Monoclinic Cd3Zn3S2TeSe3 from first principles

Cd3Zn3S2TeSe3 was modelled from Cd3Zn3S2Se4 (Pm; itself made from ZnSe by substitution) by replacing 25% of the Se by Te in an ordered pattern.

Structure relaxed by r2SCAN in the program VASP. Also run on that structure: the hybrid HSE06 (VASP). Relaxed separately: PBEsol (VASP).

Computing times, on virtual CPUs of a shared Intel Xeon server
Method | k-points | One run
r2SCAN (VASP) | 4×6×3 | not given
r2SCAN (GPAW) | 4×6×3 | 16 min on 8 CPUs
PBEsol (VASP) | 4×6×3 | not given
GLLB-SC (GPAW) | 4×6×3 | 2.7 min on 2 CPUs
HSE06 (VASP) | 2×4×2 | not given
One run is the wall time to compute the 12-atom cell from scratch, at fixed geometry with those k-points, plus any analysis of its bands, orbitals and charges, which differs between methods.

Spin-orbit coupling is left out of the properties listed below, though the crystal holds Te. The formation energy's elemental references include the S8 molecule.

data_Cd3Zn3S2TeSe3
_symmetry_space_group_name_H-M 'Pm'
_symmetry_Int_Tables_number 6
_cell_length_a 7.204
_cell_length_b 4.15
_cell_length_c 10.209
_cell_angle_alpha 90
_cell_angle_beta 90.22
_cell_angle_gamma 90
loop_
_atom_site_label
_atom_site_fract_x
_atom_site_fract_y
_atom_site_fract_z
S1 0.9776 0 0.7642
S2 0.8345 0.5 0.0658
Zn1 0.9754 0 0.9922
Zn2 0.6789 0 0.6727
Zn3 0.5268 0.5 0.9863
Te1 0.3327 0 0.0667
Se1 0.6754 0 0.4315
Se2 0.1575 0.5 0.4294
Se3 0.5192 0.5 0.7463
Cd1 0.3366 0 0.3407
Cd2 0.829 0.5 0.3166
Cd3 0.1564 0.5 0.6875

Property | Method and value
Band gap (eV) | r2SCAN gives 1.21, HSE06 gives 1.70, PBEsol gives 0.68
Formation energy (eV/atom) | r2SCAN gives −0.760, PBEsol gives −0.582
Volume per atom (Å³) | r2SCAN gives 25.44, PBEsol gives 24.92
Harmonic-mean electron mass (m_e) | r2SCAN gives 0.123, PBEsol gives 0.084

In r2SCAN the gap is direct; the valence edge is mainly Te p and Se p.

At 0 K, the machine-learned potential PET-OMAD-S finds no imaginary vibration at the zone centre. Its r2SCAN energy of mixing from Cd3Zn3S2Se4 and Cd3Zn3S2Te4 in the Pm structure is −10 meV/atom.